Relaxed structures: Mg2Zn4S3Se3

One point defect at a time was put into Mg2Zn4S3Se3: Se vacancy (site 2 of 3); Zn interstitial. The perfect cell has 24 atoms. Its lattice was held, and the atoms relaxed.

Mg2Zn4S3Se3 (Pm), relaxed in HSE06:
{"group": "Pm", "cell": {"a": 6.921, "b": 3.994, "c": 9.76, "beta": 90.24}, "sites": [["Mg", "1a", 0.3487, 0, 0.33], ["Mg", "1b", 0.1772, 0.5, 0.6615], ["S", "1a", 0.3434, 0, 0.5811], ["S", "1a", 0.6629, 0, 0.9183], ["S", "1b", 0.508, 0.5, 0.2419], ["Se", "1a", 0.9931, 0, 0.2514], ["Se", "1b", 0.1676, 0.5, 0.9228], ["Se", "1b", 0.8225, 0.5, 0.5856], ["Zn", "1a", 0.6574, 0, 0.6752], ["Zn", "1a", 0.9873, 0, 0.999], ["Zn", "1b", 0.5103, 0.5, 0.0007], ["Zn", "1b", 0.8215, 0.5, 0.3325]]}

A neutral Se vacancy (site 2 of 3) in Mg2Zn4S3Se3 (Pm), 24-atom cell, relaxed in HSE06:
23
Lattice="0 -7.9881 0 -6.9208 -3.9941 0.0143 0.0203 3.9941 -9.7596" pbc="T T T"
Zn -0.052 -3.998 -9.74
Zn -0.149 0.049 -9.711
Zn -3.341 1.887 -9.735
S -3.359 -5.938 -7.354
S -3.383 -1.962 -7.402
Se -0.04 -3.914 -7.271
Se -0.123 0.225 -7.21
Mg -4.56 -3.959 -6.576
Zn -1.193 -1.864 -6.557
Mg -4.483 0.047 -6.567
Zn -1.294 -5.75 -6.06
S -4.558 -8 -4.078
S -4.492 -3.979 -4.116
Se -1.171 -2.041 -4.077
Zn -2.052 -4.451 -3.773
Mg -5.65 -5.939 -3.271
Mg -5.756 -2.018 -3.333
Zn -2.578 -0.451 -2.989
S -2.302 -4.034 -0.932
Se -5.799 -9.956 -0.756
S -2.343 -8.009 -0.755
Se -5.758 -5.987 -0.727
Zn -3.373 -5.915 0

A neutral Se vacancy (site 2 of 3) in Mg2Zn4S3Se3 (Pm), 24-atom cell, relaxed in PBEsol:
23
Lattice="0 -7.9119 0 -6.8614 -3.9559 0.0195 0.0276 3.9559 -9.6748" pbc="T T T"
Zn -0.044 -3.964 -9.641
Zn -0.137 0.034 -9.616
S -3.319 -1.947 -7.37
S -3.278 -5.881 -7.311
Se -0.042 -3.882 -7.193
Se -0.131 0.243 -7.139
Mg -4.506 -3.926 -6.527
Zn -1.171 -1.84 -6.502
Mg -4.42 0.046 -6.518
Zn -1.283 -5.672 -5.947
S -4.429 -3.915 -4.067
S -4.52 -7.934 -4.039
Se -1.162 -2.03 -4.047
Zn -2.049 -4.383 -3.665
Mg -5.837 -9.898 -3.343
Mg -5.585 -5.872 -3.233
Zn -2.571 -0.468 -2.959
S -2.266 -4.011 -0.969
Se -5.746 -9.868 -0.733
S -2.313 -7.939 -0.75
Se -5.707 -5.938 -0.692
Zn -3.331 -5.871 -0.02
Zn -3.321 -2.09 0.001

A neutral Se vacancy (site 2 of 3) in Mg2Zn4S3Se3 (Pm), 24-atom cell, relaxed in r2SCAN:
23
Lattice="0 -7.9514 0 -6.8919 -3.9757 0.0144 0.0203 3.9757 -9.7183" pbc="T T T"
Zn -0.054 -3.978 -9.692
Zn -0.158 0.053 -9.658
Zn -3.321 1.878 -9.701
S -3.359 -1.953 -7.381
S -3.335 -5.906 -7.336
Se -0.046 -3.894 -7.238
Se -0.136 0.234 -7.171
Mg -4.545 -3.938 -6.556
Zn -1.189 -1.852 -6.528
Mg -4.46 0.049 -6.546
Zn -1.299 -5.711 -6.015
S -4.529 -7.968 -4.059
S -4.462 -3.962 -4.096
Se -1.167 -2.041 -4.06
Zn -2.041 -4.447 -3.807
Mg -5.746 -2.011 -3.315
Mg -5.622 -5.915 -3.247
Zn -2.571 -0.47 -2.967
S -2.29 -4.014 -0.934
S -2.329 -7.969 -0.754
Se -5.777 -9.906 -0.738
Se -5.735 -5.959 -0.708
Zn -3.353 -5.884 -0.004

A neutral Zn interstitial in Mg2Zn4S3Se3 (Pm), 24-atom cell, relaxed in HSE06:
25
Lattice="0 -7.9881 0 -6.9208 -3.9941 0.0143 0.0203 3.9941 -9.7596" pbc="T T T"
S -3.284 -1.997 -7.48
S -3.671 -5.991 -7.435
Se -0.132 -4.002 -7.349
Se -0.132 0.008 -7.349
Zn -1.589 -5.991 -6.623
Zn -1.217 -1.997 -6.476
Mg -4.467 -3.884 -6.429
Mg -4.467 -0.11 -6.429
Zn -6.118 -1.997 -5.85
Se -1.185 -5.991 -4.065
S -4.4 -7.893 -3.969
S -4.4 -4.089 -3.969
Se -1.131 -1.997 -4.025
Mg -5.493 -1.997 -3.351
Mg -5.62 -5.991 -3.198
Zn -2.262 -7.988 -3.129
Zn -2.262 -3.994 -3.129
Se -5.781 -9.985 -0.802
S -2.3 -8.019 -0.789
S -2.3 -3.963 -0.789
Se -5.711 -5.991 -0.674
Zn -0.067 -7.993 -0.044
Zn -3.299 -5.991 -0.032
Zn -0.067 -3.989 -0.044
Zn -3.433 -1.997 -0.034

A neutral Zn interstitial in Mg2Zn4S3Se3 (Pm), 24-atom cell, relaxed in PBEsol:
25
Lattice="0 -7.9119 0 -6.8614 -3.9559 0.0195 0.0276 3.9559 -9.6748" pbc="T T T"
S -3.587 -5.934 -7.401
S -3.261 -1.978 -7.437
Se -0.125 -3.952 -7.279
Se -0.125 -0.004 -7.279
Zn -1.532 -5.934 -6.55
Mg -4.416 -3.869 -6.391
Zn -1.225 -1.978 -6.424
Mg -4.416 -0.087 -6.391
Zn -6.03 -1.978 -5.781
Se -1.174 -5.934 -4.022
Se -1.15 -1.978 -3.998
S -4.36 -7.818 -3.936
S -4.36 -4.05 -3.936
Mg -5.453 -1.978 -3.283
Mg -5.594 -5.934 -3.158
Zn -2.247 -7.908 -3.1
Zn -2.247 -3.96 -3.1
Se -5.733 -9.89 -0.752
S -2.28 -7.941 -0.789
S -2.28 -3.927 -0.789
Se -5.669 -5.934 -0.639
Zn -3.385 -1.978 -0.05
Zn -0.079 -7.916 -0.031
Zn -3.267 -5.934 -0.049
Zn -0.079 -3.951 -0.031

A neutral Zn interstitial in Mg2Zn4S3Se3 (Pm), 24-atom cell, relaxed in r2SCAN:
25
Lattice="0 -7.9514 0 -6.8919 -3.9757 0.0144 0.0203 3.9757 -9.7183" pbc="T T T"
S -3.264 -1.988 -7.46
S -3.651 -5.964 -7.41
Se -0.138 -3.979 -7.318
Se -0.138 0.004 -7.318
Zn -1.584 -5.964 -6.591
Mg -4.457 -3.858 -6.404
Zn -1.219 -1.988 -6.446
Mg -4.457 -0.118 -6.404
Zn -6.113 -1.988 -5.834
Se -1.181 -5.964 -4.043
Se -1.129 -1.988 -4.01
S -4.37 -7.855 -3.949
S -4.37 -4.072 -3.949
Mg -5.471 -1.988 -3.35
Mg -5.597 -5.964 -3.177
Zn -2.248 -7.953 -3.111
Zn -2.248 -3.974 -3.111
Se -5.756 -9.939 -0.797
S -2.286 -7.984 -0.786
S -2.286 -3.943 -0.786
Se -5.686 -5.964 -0.657
Zn -0.067 -7.953 -0.042
Zn -3.278 -5.964 -0.039
Zn -0.067 -3.974 -0.042
Zn -3.415 -1.988 -0.034
